Relaxed structures: Cd2SSe

In Cd2SSe, every Cd atom was replaced by Mg or Zn. Each began in the structure of Cd2SSe, and the atoms and the lattice relaxed within its symmetry.

Mg2SSe (P3m1), relaxed in PBEsol (VASP):
{"group": "P3m1", "cell": {"a": 4.121, "c": 19.804}, "sites": [["Mg", "1a", 0, 0, 0.1775], ["Mg", "1a", 0, 0, 0.4944], ["Mg", "1a", 0, 0, 0.8275], ["Mg", "1b", "1/3", "2/3", 0.0025], ["Mg", "1b", "1/3", "2/3", 0.3361], ["Mg", "1b", "1/3", "2/3", 0.6526], ["S", "1a", 0, 0, 0.3011], ["S", "1a", 0, 0, 0.6179], ["S", "1b", "1/3", "2/3", 0.4595], ["Se", "1a", 0, 0, 0.9578], ["Se", "1b", "1/3", "2/3", 0.1327], ["Se", "1b", "1/3", "2/3", 0.7829]]}
